Relaxed structures: PdCu2Zn2

In PdCu2Zn2, every Zn atom was replaced by Li, Cd or In. Each began in the structure of PdCu2Zn2, and the atoms and the lattice relaxed within its symmetry.

PdCu2Zn2 (R-3m), relaxed in LDA (VASP):
{"group": "R-3m", "cell": {"a": 4.077, "c": 12.907}, "sites": [["Cu", "6c", 0, 0, 0.2035], ["Pd", "3a", 0, 0, 0], ["Zn", "6c", 0, 0, 0.4034]]}

PdCu2Zn2 (R-3m), relaxed in GAM (VASP):
{"group": "R-3m", "cell": {"a": 4.27, "c": 13.369}, "sites": [["Cu", "6c", 0, 0, 0.2031], ["Pd", "3a", 0, 0, 0], ["Zn", "6c", 0, 0, 0.4019]]}

PdCu2Zn2 (R-3m), relaxed in r2SCAN+D3(BJ) (our DFT code):
{"group": "R-3m", "cell": {"a": 4.107, "c": 12.99}, "sites": [["Cu", "6c", 0, 0, 0.2032], ["Pd", "3a", 0, 0, 0], ["Zn", "6c", 0, 0, 0.4032]]}

PdCu2Zn2 (R-3m), relaxed in HSE06 (our DFT code):
{"group": "R-3m", "cell": {"a": 4.166, "c": 13.378}, "sites": [["Cu", "6c", 0, 0, 0.2019], ["Pd", "3a", 0, 0, 0], ["Zn", "6c", 0, 0, 0.4017]]}

PdCu2Zn2 (R-3m), relaxed in HSE03 (our DFT code):
{"group": "R-3m", "cell": {"a": 4.171, "c": 13.377}, "sites": [["Cu", "6c", 0, 0, 0.2019], ["Pd", "3a", 0, 0, 0], ["Zn", "6c", 0, 0, 0.4017]]}

PdCu2Zn2 (R-3m), relaxed in optB88-vdW (CP2K):
{"group": "R-3m", "cell": {"a": 4.212, "c": 13.422}, "sites": [["Cu", "6c", 0, 0, 0.2023], ["Pd", "3a", 0, 0, 0], ["Zn", "6c", 0, 0, 0.4023]]}

PdCu2Li2 (R-3m), relaxed in PBEsol (our DFT code):
{"group": "R-3m", "cell": {"a": 4.069, "c": 12.691}, "sites": [["Cu", "6c", 0, 0, 0.2018], ["Li", "6c", 0, 0, 0.4029], ["Pd", "3a", 0, 0, 0]]}

PdCu2Li2 (R-3m), relaxed in LDA (VASP):
{"group": "R-3m", "cell": {"a": 4.017, "c": 12.532}, "sites": [["Cu", "6c", 0, 0, 0.2023], ["Li", "6c", 0, 0, 0.4032], ["Pd", "3a", 0, 0, 0]]}

PdCu2Li2 (R-3m), relaxed in GAM (VASP):
{"group": "R-3m", "cell": {"a": 4.217, "c": 13.341}, "sites": [["Cu", "6c", 0, 0, 0.2054], ["Li", "6c", 0, 0, 0.4051], ["Pd", "3a", 0, 0, 0]]}

PdCu2Li2 (R-3m), relaxed in r2SCAN+D3(BJ) (our DFT code):
{"group": "R-3m", "cell": {"a": 4.039, "c": 12.663}, "sites": [["Cu", "6c", 0, 0, 0.2019], ["Li", "6c", 0, 0, 0.4028], ["Pd", "3a", 0, 0, 0]]}

PdCu2Li2 (R-3m), relaxed in HSE03 (our DFT code):
{"group": "R-3m", "cell": {"a": 4.135, "c": 13.011}, "sites": [["Cu", "6c", 0, 0, 0.2013], ["Li", "6c", 0, 0, 0.4012], ["Pd", "3a", 0, 0, 0]]}

PdCu2Cd2 (R-3m), unstable to distortion according to a learned potential, relaxed in PBEsol (our DFT code):
{"group": "R-3m", "cell": {"a": 4.387, "c": 13.707}, "sites": [["Cd", "6c", 0, 0, 0.3995], ["Cu", "6c", 0, 0, 0.1923], ["Pd", "3a", 0, 0, 0]]}

PdCu2Cd2 (R-3m), unstable to distortion according to a learned potential, relaxed in LDA (VASP):
{"group": "R-3m", "cell": {"a": 4.351, "c": 13.566}, "sites": [["Cd", "6c", 0, 0, 0.3997], ["Cu", "6c", 0, 0, 0.1924], ["Pd", "3a", 0, 0, 0]]}

PdCu2Cd2 (R-3m), unstable to distortion according to a learned potential, relaxed in GAM (VASP):
{"group": "R-3m", "cell": {"a": 4.569, "c": 14.173}, "sites": [["Cd", "6c", 0, 0, 0.3987], ["Cu", "6c", 0, 0, 0.1939], ["Pd", "3a", 0, 0, 0]]}

PdCu2Cd2 (R-3m), unstable to distortion according to a learned potential, relaxed in r2SCAN+D3(BJ) (our DFT code):
{"group": "R-3m", "cell": {"a": 4.384, "c": 13.721}, "sites": [["Cd", "6c", 0, 0, 0.3997], ["Cu", "6c", 0, 0, 0.192], ["Pd", "3a", 0, 0, 0]]}

PdCu2Cd2 (R-3m), unstable to distortion according to a learned potential, relaxed in HSE03 (our DFT code):
{"group": "R-3m", "cell": {"a": 4.449, "c": 14.063}, "sites": [["Cd", "6c", 0, 0, 0.399], ["Cu", "6c", 0, 0, 0.1912], ["Pd", "3a", 0, 0, 0]]}

PdCu2In2 (R-3m), unstable to distortion according to a learned potential, relaxed in PBEsol (our DFT code):
{"group": "R-3m", "cell": {"a": 4.394, "c": 14.248}, "sites": [["Cu", "6c", 0, 0, 0.1872], ["In", "6c", 0, 0, 0.3994], ["Pd", "3a", 0, 0, 0]]}

PdCu2In2 (R-3m), unstable to distortion according to a learned potential, relaxed in LDA (VASP):
{"group": "R-3m", "cell": {"a": 4.347, "c": 14.133}, "sites": [["Cu", "6c", 0, 0, 0.1869], ["In", "6c", 0, 0, 0.3998], ["Pd", "3a", 0, 0, 0]]}

PdCu2In2 (R-3m), unstable to distortion according to a learned potential, relaxed in GAM (VASP):
{"group": "R-3m", "cell": {"a": 4.56, "c": 14.362}, "sites": [["Cu", "6c", 0, 0, 0.1926], ["In", "6c", 0, 0, 0.3978], ["Pd", "3a", 0, 0, 0]]}

PdCu2In2 (R-3m), unstable to distortion according to a learned potential, relaxed in r2SCAN+D3(BJ) (our DFT code):
{"group": "R-3m", "cell": {"a": 4.391, "c": 14.214}, "sites": [["Cu", "6c", 0, 0, 0.1878], ["In", "6c", 0, 0, 0.3995], ["Pd", "3a", 0, 0, 0]]}

PdCu2In2 (R-3m), unstable to distortion according to a learned potential, relaxed in HSE06 (our DFT code):
{"group": "R-3m", "cell": {"a": 4.47, "c": 14.225}, "sites": [["Cu", "6c", 0, 0, 0.1893], ["In", "6c", 0, 0, 0.3976], ["Pd", "3a", 0, 0, 0]]}

PdCu2In2 (R-3m), unstable to distortion according to a learned potential, relaxed in HSE03 (our DFT code):
{"group": "R-3m", "cell": {"a": 4.473, "c": 14.254}, "sites": [["Cu", "6c", 0, 0, 0.1891], ["In", "6c", 0, 0, 0.3977], ["Pd", "3a", 0, 0, 0]]}

PdCu2In2 (R-3m), unstable to distortion according to a learned potential, relaxed in optB88-vdW (CP2K):
{"group": "R-3m", "cell": {"a": 4.495, "c": 14.73}, "sites": [["Cu", "6c", 0, 0, 0.1839], ["In", "6c", 0, 0, 0.3995], ["Pd", "3a", 0, 0, 0]]}

PdCu2Li2 (R-3m), held on the lattice of PdCu2Zn2, relaxed in r2SCAN (our DFT code):
{"group": "R-3m", "cell": {"a": 4.134, "c": 13.106}, "sites": [["Cu", "6c", 0, 0, 0.198], ["Li", "6c", 0, 0, 0.4008], ["Pd", "3a", 0, 0, 0]]}

PdCu2Li2 (R-3m), held on the lattice of PdCu2Zn2, relaxed in PBEsol (our DFT code):
{"group": "R-3m", "cell": {"a": 4.118, "c": 13.037}, "sites": [["Cu", "6c", 0, 0, 0.1991], ["Li", "6c", 0, 0, 0.4016], ["Pd", "3a", 0, 0, 0]]}

PdCu2Li2 (R-3m), held on the lattice of PdCu2Zn2, relaxed in LDA (VASP):
{"group": "R-3m", "cell": {"a": 4.077, "c": 12.908}, "sites": [["Cu", "6c", 0, 0, 0.1992], ["Li", "6c", 0, 0, 0.4016], ["Pd", "3a", 0, 0, 0]]}

PdCu2Li2 (R-3m), held on the lattice of PdCu2Zn2, relaxed in GAM (VASP):
{"group": "R-3m", "cell": {"a": 4.27, "c": 13.368}, "sites": [["Cu", "6c", 0, 0, 0.2052], ["Li", "6c", 0, 0, 0.4047], ["Pd", "3a", 0, 0, 0]]}

PdCu2Li2 (R-3m), held on the lattice of PdCu2Zn2, relaxed in r2SCAN+D3(BJ) (our DFT code):
{"group": "R-3m", "cell": {"a": 4.107, "c": 12.99}, "sites": [["Cu", "6c", 0, 0, 0.1991], ["Li", "6c", 0, 0, 0.4014], ["Pd", "3a", 0, 0, 0]]}

PdCu2Li2 (R-3m), held on the lattice of PdCu2Zn2, relaxed in HSE03 (our DFT code):
{"group": "R-3m", "cell": {"a": 4.171, "c": 13.376}, "sites": [["Cu", "6c", 0, 0, 0.1988], ["Li", "6c", 0, 0, 0.3999], ["Pd", "3a", 0, 0, 0]]}
